Relaxed structures: HfZr2TiSi4

Biaxial strain was applied to HfZr2TiSi4 in the (001) plane. Positive strain is tensile. Indices refer to the conventional cell of the ordered crystal (Pm). The atoms and the rest of the lattice relaxed, so that the only stress is the imposed one.

HfZr2TiSi4 (Pm), relaxed in PBE (VASP):
{"group": "Pm", "cell": {"a": 5.238, "b": 3.761, "c": 6.881, "beta": 90.47}, "sites": [["Hf", "1b", 0.1279, 0.5, 0.1761], ["Si", "1a", 0.1399, 0, 0.4526], ["Si", "1a", 0.3653, 0, 0.9623], ["Si", "1b", 0.64, 0.5, 0.0547], ["Si", "1b", 0.8538, 0.5, 0.532], ["Ti", "1a", 0.625, 0, 0.3232], ["Zr", "1a", 0.8745, 0, 0.8242], ["Zr", "1b", 0.3735, 0.5, 0.6749]]}

HfZr2TiSi4 (Pm), +1% biaxial strain in the (001) plane, relaxed in PBE (VASP):
{"group": "Pm", "cell": {"a": 5.291, "b": 3.799, "c": 6.825, "beta": 90.49}, "sites": [["Hf", "1b", 0.1282, 0.5, 0.1748], ["Si", "1a", 0.139, 0, 0.4524], ["Si", "1a", 0.3661, 0, 0.9621], ["Si", "1b", 0.6396, 0.5, 0.0552], ["Si", "1b", 0.8543, 0.5, 0.5324], ["Ti", "1a", 0.6253, 0, 0.3242], ["Zr", "1a", 0.874, 0, 0.8252], ["Zr", "1b", 0.3734, 0.5, 0.6737]]}

HfZr2TiSi4 (Pm), +2% biaxial strain in the (001) plane, relaxed in PBE (VASP):
{"group": "Pm", "cell": {"a": 5.343, "b": 3.836, "c": 6.771, "beta": 90.5}, "sites": [["Hf", "1b", 0.1285, 0.5, 0.1735], ["Si", "1a", 0.1382, 0, 0.4523], ["Si", "1a", 0.3667, 0, 0.962], ["Si", "1b", 0.6393, 0.5, 0.0556], ["Si", "1b", 0.8547, 0.5, 0.5327], ["Ti", "1a", 0.6258, 0, 0.3251], ["Zr", "1a", 0.8735, 0, 0.8262], ["Zr", "1b", 0.3732, 0.5, 0.6725]]}

HfZr2TiSi4 (Pm), +3% biaxial strain in the (001) plane, relaxed in PBE (VASP):
{"group": "Pm", "cell": {"a": 5.395, "b": 3.874, "c": 6.719, "beta": 90.52}, "sites": [["Hf", "1b", 0.1288, 0.5, 0.1724], ["Si", "1a", 0.1375, 0, 0.4522], ["Si", "1a", 0.3673, 0, 0.9619], ["Si", "1b", 0.6391, 0.5, 0.056], ["Si", "1b", 0.8549, 0.5, 0.533], ["Ti", "1a", 0.6264, 0, 0.326], ["Zr", "1a", 0.8729, 0, 0.8271], ["Zr", "1b", 0.373, 0.5, 0.6714]]}

HfZr2TiSi4 (Pm), +3% biaxial strain in the (001) plane, other dimensions held, relaxed in PBE (VASP):
{"group": "Pm", "cell": {"a": 5.395, "b": 3.874, "c": 6.881, "beta": 90.48}, "sites": [["Hf", "1b", 0.1286, 0.5, 0.1745], ["Si", "1a", 0.1392, 0, 0.4523], ["Si", "1a", 0.3657, 0, 0.9619], ["Si", "1b", 0.6398, 0.5, 0.0551], ["Si", "1b", 0.8542, 0.5, 0.533], ["Ti", "1a", 0.6265, 0, 0.3241], ["Zr", "1a", 0.8734, 0, 0.8256], ["Zr", "1b", 0.3727, 0.5, 0.6734]]}
